Magnetic moments of La2Rh3Ni2B4 (Fmmm)

The starting structure is that of La2Rh5B4 (Fmmm), with the Rh on one of its sites replaced by Ni.

Method
VASP relaxed the atoms and the lattice in PBE, with PBE PAW potentials (B, Ni_pv, Rh_pv, La), a 520 eV cutoff, Gaussian smearing of 0.1 eV and 6×6×6 k-points along the computed cell's own vectors. The spins are collinear and spin–orbit coupling is left out, so no moment has an orbital part. An atom's moment is the part within a sphere round it, so the atoms' moments needn't add up to the cell's.

Computing times, on virtual CPUs of a shared Intel Xeon server
Method | k-points | Work | Runs | Total CPU time
PBE (VASP) | 6×6×6 | 1 cell of 11 atoms, relaxed | 8 | 4.2 h
A total includes any relaxation, mostly from another method's geometry, and further runs for band edges, spin states, other properties or references, whose cells and meshes can differ.

The PBE formation energy is against the pure elements, each relaxed by the same method, and has no fitted corrections. In a test on known compounds, such values lay typically 0.05 eV per atom from measured enthalpies, and over 0.18 in one case of ten. It doesn't show whether the crystal is stable against other compounds.

Structure
The crystal is orthorhombic, Fmmm (No. 69), with a = 5.388 Å, b = 10.438 Å, c = 10.828 Å. These and the sites are of the conventional cell, and the computed one has 11 atoms.

Element | Site | Position | Spin moment in PBE (μB)
B | 16m | 0, 0.3353, 0.1230 | 0.00
Ni | 8e | 1/4, 1/4, 0 | 0.00
Rh | 8f | 1/4, 1/4, 1/4 | 0.00
Rh | 4b | 0, 0, 1/2 | 0.00
La | 8i | 0, 0, 0.1496 | 0.00

Results
Net spin moment of the 11-atom cell: PBE gives 0.00 μB
Formation energy: PBE gives −0.545 eV/atom
Volume: PBE gives 13.84 Å³ per atom

In PBE the state given has no atom with a moment of 0.1 μB or more, and no gap or one of under 0.1 eV. Its spins started with sizes of 1.5 μB on Ni. The crystal was first relaxed from a start with parallel spins, and two other patterns of signs were then tried at that geometry. Both ended with much the same moments as the first. An order that wasn't tried may lie lower. The relaxation kept the symmetry of the atoms and their starting spins. Any distortions of under 0.02 Å were then averaged out.